Relaxed structures: WMo2AlN4

In WMo2AlN4, every W atom was replaced by Ti, V or Zr. Each began in the structure of WMo2AlN4, and the atoms and the lattice relaxed within its symmetry.

WMo2AlN4 (P3m1), relaxed in r2SCAN+SOC:
{"group": "P3m1", "cell": {"a": 2.971, "c": 11.942}, "sites": [["Al", "1b", "1/3", "2/3", 0.1866], ["Mo", "1b", "1/3", "2/3", 0.6745], ["Mo", "1c", "2/3", "1/3", 0.9309], ["N", "1b", "1/3", "2/3", 0.0291], ["N", "1b", "1/3", "2/3", 0.5114], ["N", "1c", "2/3", "1/3", 0.2396], ["N", "1c", "2/3", "1/3", 0.7669], ["W", "1c", "2/3", "1/3", 0.411]]}

TiMo2AlN4 (P3m1), relaxed in PBEsol:
{"group": "P3m1", "cell": {"a": 3.088, "c": 11.106}, "sites": [["Al", "1b", "1/3", "2/3", 0.1953], ["Mo", "1b", "1/3", "2/3", 0.6683], ["Mo", "1c", "2/3", "1/3", 0.9291], ["N", "1b", "1/3", "2/3", 0.0267], ["N", "1b", "1/3", "2/3", 0.4869], ["N", "1c", "2/3", "1/3", 0.2531], ["N", "1c", "2/3", "1/3", 0.7574], ["Ti", "1c", "2/3", "1/3", 0.4332]]}

TiMo2AlN4 (P3m1), relaxed in r2SCAN+SOC:
{"group": "P3m1", "cell": {"a": 3.103, "c": 11.14}, "sites": [["Al", "1b", "1/3", "2/3", 0.1954], ["Mo", "1b", "1/3", "2/3", 0.6672], ["Mo", "1c", "2/3", "1/3", 0.9306], ["N", "1b", "1/3", "2/3", 0.0277], ["N", "1b", "1/3", "2/3", 0.4846], ["N", "1c", "2/3", "1/3", 0.2519], ["N", "1c", "2/3", "1/3", 0.7596], ["Ti", "1c", "2/3", "1/3", 0.433]]}

VMo2AlN4 (P3m1), relaxed in PBEsol:
{"group": "P3m1", "cell": {"a": 3.118, "c": 10.556}, "sites": [["Al", "1b", "1/3", "2/3", 0.2106], ["Mo", "1b", "1/3", "2/3", 0.6556], ["Mo", "1c", "2/3", "1/3", 0.9298], ["N", "1b", "1/3", "2/3", 0.0285], ["N", "1b", "1/3", "2/3", 0.4604], ["N", "1c", "2/3", "1/3", 0.261], ["N", "1c", "2/3", "1/3", 0.7496], ["V", "1c", "2/3", "1/3", 0.4544]]}

VMo2AlN4 (P3m1), relaxed in r2SCAN+SOC:
{"group": "P3m1", "cell": {"a": 3.13, "c": 10.604}, "sites": [["Al", "1b", "1/3", "2/3", 0.2107], ["Mo", "1b", "1/3", "2/3", 0.654], ["Mo", "1c", "2/3", "1/3", 0.9318], ["N", "1b", "1/3", "2/3", 0.0285], ["N", "1b", "1/3", "2/3", 0.459], ["N", "1c", "2/3", "1/3", 0.2584], ["N", "1c", "2/3", "1/3", 0.7533], ["V", "1c", "2/3", "1/3", 0.4544]]}

ZrMo2AlN4 (P3m1), relaxed in PBEsol:
{"group": "P3m1", "cell": {"a": 3.131, "c": 11.509}, "sites": [["Al", "1b", "1/3", "2/3", 0.1828], ["Mo", "1b", "1/3", "2/3", 0.6818], ["Mo", "1c", "2/3", "1/3", 0.9276], ["N", "1b", "1/3", "2/3", 0.0206], ["N", "1b", "1/3", "2/3", 0.5112], ["N", "1c", "2/3", "1/3", 0.2386], ["N", "1c", "2/3", "1/3", 0.7619], ["Zr", "1c", "2/3", "1/3", 0.4255]]}

ZrMo2AlN4 (P3m1), relaxed in r2SCAN+SOC:
{"group": "P3m1", "cell": {"a": 3.15, "c": 11.546}, "sites": [["Al", "1b", "1/3", "2/3", 0.1825], ["Mo", "1b", "1/3", "2/3", 0.6815], ["Mo", "1c", "2/3", "1/3", 0.9282], ["N", "1b", "1/3", "2/3", 0.0216], ["N", "1b", "1/3", "2/3", 0.5098], ["N", "1c", "2/3", "1/3", 0.238], ["N", "1c", "2/3", "1/3", 0.7628], ["Zr", "1c", "2/3", "1/3", 0.4257]]}

ZrMo2AlN4 (P3m1), held on the lattice of WMo2AlN4, relaxed in r2SCAN:
{"group": "P3m1", "cell": {"a": 2.969, "c": 11.949}, "sites": [["Al", "1b", "1/3", "2/3", 0.1806], ["Mo", "1b", "1/3", "2/3", 0.6762], ["Mo", "1c", "2/3", "1/3", 0.9289], ["N", "1b", "1/3", "2/3", 0.0258], ["N", "1b", "1/3", "2/3", 0.5175], ["N", "1c", "2/3", "1/3", 0.2372], ["N", "1c", "2/3", "1/3", 0.7675], ["Zr", "1c", "2/3", "1/3", 0.4164]]}

ZrMo2AlN4 (P3m1), held on the lattice of WMo2AlN4, relaxed in PBEsol:
{"group": "P3m1", "cell": {"a": 2.956, "c": 11.923}, "sites": [["Al", "1b", "1/3", "2/3", 0.1808], ["Mo", "1b", "1/3", "2/3", 0.6761], ["Mo", "1c", "2/3", "1/3", 0.9287], ["N", "1b", "1/3", "2/3", 0.025], ["N", "1b", "1/3", "2/3", 0.5175], ["N", "1c", "2/3", "1/3", 0.2383], ["N", "1c", "2/3", "1/3", 0.767], ["Zr", "1c", "2/3", "1/3", 0.4166]]}

ZrMo2AlN4 (P3m1), held on the lattice of WMo2AlN4, relaxed in r2SCAN+SOC:
{"group": "P3m1", "cell": {"a": 2.971, "c": 11.942}, "sites": [["Al", "1b", "1/3", "2/3", 0.1806], ["Mo", "1b", "1/3", "2/3", 0.6762], ["Mo", "1c", "2/3", "1/3", 0.929], ["N", "1b", "1/3", "2/3", 0.0257], ["N", "1b", "1/3", "2/3", 0.5174], ["N", "1c", "2/3", "1/3", 0.2371], ["N", "1c", "2/3", "1/3", 0.7675], ["Zr", "1c", "2/3", "1/3", 0.4165]]}
